Relaxed structures: ThPtSn

In ThPtSn, every Th atom was replaced by Y or La. Each began in the structure of ThPtSn, and the atoms and the lattice relaxed within its symmetry.

LaPtSn (F-43m), unstable to distortion according to a learned potential, relaxed in r2SCAN:
{"group": "F-43m", "cell": {"a": 6.865}, "sites": [["La", "4a", 0, 0, 0], ["Pt", "4c", 0.25, 0.25, 0.25], ["Sn", "4b", 0, 0, 0.5]]}

LaPtSn (F-43m), held on the lattice of ThPtSn, relaxed in r2SCAN:
{"group": "F-43m", "cell": {"a": 6.797}, "sites": [["La", "4a", 0, 0, 0], ["Pt", "4c", 0.25, 0.25, 0.25], ["Sn", "4b", 0, 0, 0.5]]}

LaPtSn (F-43m), held on the lattice of ThPtSn, relaxed in PBEsol:
{"group": "F-43m", "cell": {"a": 6.737}, "sites": [["La", "4a", 0, 0, 0], ["Pt", "4c", 0.25, 0.25, 0.25], ["Sn", "4b", 0, 0, 0.5]]}
